Computed properties of BaSrHfTiO6 (Pmm2)

BaSrHfTiO6 was derived from Ba2HfTiO6 (Pm; itself made from BaTiO3 by substitution) by replacing 50% of the Ba by Sr in an ordered pattern.

The geometry is from PBEsol (VASP, 520 eV cutoff) under symmetry constraints. Single-point runs followed with G0W0@PBE (VASP) and SCAN (GPAW). Values from the machine-learned potential MACE-MPA-0 follow a separate relaxation.

Computing times, on virtual CPUs of a shared server
Method | k-points | One run
PBEsol (VASP) | 7×5×5 | not given
SCAN (GPAW) | 7×5×5 | 10 min on 4 CPUs
HSE06 (VASP) | 4×3×3 | not given
G0W0@PBE (VASP) | 3×2×2 | not given
MACE-MPA-0 | n/a | under 1 s on 1 CPU
One run is the wall time to compute the 10-atom cell from scratch, at fixed geometry with those k-points, plus any analysis of its bands, orbitals and charges, which differs between methods.

The G0W0@PBE gap is rough, as its k-mesh is coarse.

The crystal is orthorhombic (Pmm2). Its primitive cell in POSCAR format:
BaSrHfTiO6
1.0
4.1028 0 0.0084
0 5.6784 0
-0.0116 0 5.6825
O Ti Sr Ba Hf
6 1 1 1 1
Direct
0.482 0.2537 0.2459
0.9909 0 0.5058
0.482 0.7463 0.2459
0.482 0.7463 0.7657
0.9731 0.5 0.0058
0.482 0.2537 0.7657
0.5294 0.5 0.0058
0.0233 0 0.0058
0.0019 0.5 0.5058
0.4956 0 0.5058

Hf has 6 O at 2.03 to 2.07 Å; Ti has 6 O at 1.82 to 2.28 Å.

Property | Method and value
Band gap (eV) | PBEsol gives 2.46, G0W0@PBE gives 4.24, SCAN gives 3.00
Formation energy (eV/atom) | PBEsol gives −3.359, MACE-MPA-0 gives −3.387
Volume per atom (Å³) | PBEsol gives 13.24, MACE-MPA-0 gives 13.77
Bulk modulus (GPa) | MACE-MPA-0 gives 137
Harmonic-mean electron mass (m_e) | PBEsol gives 0.634, SCAN gives 0.695

In PBEsol the gap is indirect; the valence edge is mainly O p; the conduction edge is mainly Ti d.

At 0 K, PBEsol finds no imaginary vibration at the zone centre, though MACE-MPA-0 finds it unstable, with imaginary vibration in a supercell of 80 atoms (down to 48i cm⁻¹).